MnFe2Co9 (P4/mmm)

MnFe2Co9 was built from MnFe2Ni9 (P4/mmm; itself made from Ni3Fe by substitution) by replacing Ni by Co.

Method
The geometry is from PBE (VASP, 500 eV cutoff) under symmetry constraints. Values from the machine-learned potential PET-OMat-S follow a separate relaxation.

Computing times, on virtual CPUs of a shared server
Method | k-points | One run
PBE (VASP) | 9×9×3 | 3.6 min on 12 CPUs
PET-OMat-S | n/a | under 1 s on 1 CPU
One run is the wall time to compute the 12-atom cell from scratch, at fixed geometry with those k-points, plus any analysis of its bands, orbitals and charges, which differs between methods.

The density of states is a broadened average over interpolated bands, and can be 20% or more from the value at the Fermi level itself. The formation energy's elemental references include antiferromagnetic fcc Mn. The spins were started parallel, and another order may lie lower.

Structure
The crystal is tetragonal (P4/mmm). Its primitive cell in POSCAR format:
MnFe2Co9
1.0
3.5442 0 0
0 3.5442 0
0 0 10.623
Mn Fe Co
1 2 9
Direct
0 0 0.5
0 0 0.8326
0 0 0.1674
0 0.5 0
0.5 0.5 0.8341
0.5 0 0
0 0.5 0.3319
0.5 0.5 0.1659
0.5 0 0.3319
0 0.5 0.6681
0.5 0.5 0.5
0.5 0 0.6681

Properties
Formation energy (eV/atom): PBE gives 0.039, PET-OMat-S gives 0.029
Spin moment per atom (μB): PBE gives 1.80
Volume per atom (Å³): PBE gives 11.12, PET-OMat-S gives 11.01
Bulk modulus (GPa): PET-OMat-S gives 122
Density of states within 0.4 eV of E_F (states/eV per atom): PBE gives 1.29

It has no band gap in PBE, and the states at the Fermi level are mainly Co d. The force field MEAM disagrees on the bulk modulus, giving 204 GPa.

Stability
At 0 K, PET-OMat-S finds no imaginary vibration in a supercell of 48 atoms. In PBE it is unstable against its elements.